Relaxed structures: Sn3PtS8

Sheets with different numbers of (0001) layers were taken from layered Sn3PtS8, stacked as in the bulk. Each sheet stands free in vacuum, and its atoms and in-plane lattice relaxed.

Sn3PtS8 (R-3m), relaxed in HSE06+D3 (VASP):
{"group": "R-3m", "cell": {"a": 7.222, "c": 18.13}, "sites": [["Pt", "3a", 0, 0, 0], ["S", "6c", 0, 0, 0.2525], ["S", "18h", 0.0205, 0.5103, 0.7421], ["Sn", "9e", 0, 0.5, 0]]}

Sn3PtS8 (R-3m), relaxed in rev-vdW-DF2 (VASP):
{"group": "R-3m", "cell": {"a": 7.3, "c": 17.606}, "sites": [["Pt", "3a", 0, 0, 0], ["S", "6c", 0, 0, 0.2484], ["S", "18h", 0.0217, 0.5108, 0.7459], ["Sn", "9e", 0, 0.5, 0]]}

A sheet of Sn3PtS8 (R-3m), 1 layer, relaxed in HSE06+D3 (VASP):
12
Lattice="7.2212 0 0 -3.6106 6.2537 0 0 0 15.9913" pbc="T T F"
S 3.611 2.085 6.522
S 0 1.955 6.625
S -1.918 5.276 6.625
S 1.918 5.276 6.625
Pt 0 0 7.996
Sn 3.611 0 7.996
Sn -1.805 3.127 7.996
Sn 1.805 3.127 7.996
S 1.693 0.977 9.366
S 5.528 0.977 9.366
S 3.611 4.299 9.366
S 0 4.169 9.469

A sheet of Sn3PtS8 (R-3m), 1 layer, relaxed in rev-vdW-DF2 (VASP):
12
Lattice="7.2884 0 0 -3.6442 6.3119 0 0 0 15.9913" pbc="T T F"
S 3.644 2.104 6.491
S 0 1.965 6.602
S -1.942 5.329 6.602
S 1.942 5.329 6.602
Pt 0 0 7.996
Sn 3.644 0 7.996
Sn -1.822 3.156 7.996
Sn 1.822 3.156 7.996
S 1.702 0.983 9.389
S 5.587 0.983 9.389
S 3.644 4.347 9.389
S 0 4.208 9.5

A sheet of Sn3PtS8 (R-3m), 1 layer, relaxed in r2SCAN+D3(BJ) (VASP):
12
Lattice="7.247 0 0 -3.6235 6.2761 0 0 0 15.9913" pbc="T T F"
S 3.623 2.092 6.511
S 0 1.964 6.614
S -1.923 5.294 6.614
S 1.923 5.294 6.614
Pt 0 0 7.996
Sn 3.623 0 7.996
Sn -1.812 3.138 7.996
Sn 1.812 3.138 7.996
S 1.701 0.982 9.377
S 5.546 0.982 9.377
S 3.623 4.312 9.377
S 0 4.184 9.48

A sheet of Sn3PtS8 (R-3m), 2 layers, relaxed in HSE06+D3 (VASP):
24
Lattice="7.2212 0 0 -3.6106 6.2537 0 0 0 21.8604" pbc="T T F"
S 3.611 2.085 6.431
S 0 1.951 6.539
S -1.921 5.278 6.539
S 1.921 5.278 6.539
Pt 0 0 7.913
Sn 3.611 0.001 7.906
Sn 1.806 3.126 7.906
Sn 5.415 3.126 7.906
S 1.697 0.98 9.276
S 5.524 0.98 9.276
S 3.611 4.294 9.276
S 0 4.169 9.369
S 0 0 12.491
S -1.697 3.189 12.584
S 1.697 3.189 12.584
S 0 6.129 12.584
Pt 0 4.169 13.948
Sn 1.806 1.043 13.955
Sn 5.415 1.043 13.955
Sn 3.611 4.168 13.955
S 0 2.218 15.321
S -1.69 5.145 15.321
S 1.69 5.145 15.321
S 3.611 2.085 15.429

A sheet of Sn3PtS8 (R-3m), 2 layers, relaxed in rev-vdW-DF2 (VASP):
24
Lattice="7.2954 0 0 -3.6477 6.318 0 0 0 21.8604" pbc="T T F"
S 3.648 2.106 6.479
S 0 1.959 6.6
S -1.951 5.338 6.6
S 1.951 5.338 6.6
Pt 0 0 8.002
Sn 3.648 0.003 7.986
Sn 1.826 3.158 7.986
Sn 5.469 3.158 7.986
S 1.711 0.988 9.388
S 5.584 0.988 9.388
S 3.648 4.342 9.388
S 0 4.212 9.48
S 0 0 12.38
S -1.711 3.224 12.472
S 1.711 3.224 12.472
S 0 6.188 12.472
Sn 1.826 1.054 13.874
Sn 5.469 1.054 13.874
Pt 0 4.212 13.859
Sn 3.648 4.21 13.874
S 0 2.253 15.26
S -1.697 5.192 15.26
S 1.697 5.192 15.26
S 3.648 2.106 15.381

A sheet of Sn3PtS8 (R-3m), 2 layers, relaxed in r2SCAN+D3(BJ) (VASP):
24
Lattice="7.2476 0 0 -3.6238 6.2766 0 0 0 21.8604" pbc="T T F"
S 3.624 2.092 6.482
S 0 1.959 6.592
S -1.927 5.297 6.592
S 1.927 5.297 6.592
Pt 0 0 7.979
Sn 3.624 0.002 7.969
Sn 1.813 3.137 7.969
Sn 5.434 3.137 7.969
S 1.707 0.985 9.354
S 5.541 0.985 9.354
S 0 4.184 9.442
S 3.624 4.306 9.354
S 0 0 12.419
S -1.707 3.199 12.506
S 1.707 3.199 12.506
S 0 6.155 12.506
Sn 1.813 1.047 13.892
Sn 5.434 1.047 13.892
Pt 0 4.184 13.881
Sn 3.624 4.183 13.892
S 0 2.225 15.269
S -1.697 5.164 15.269
S 1.697 5.164 15.269
S 3.624 2.092 15.378
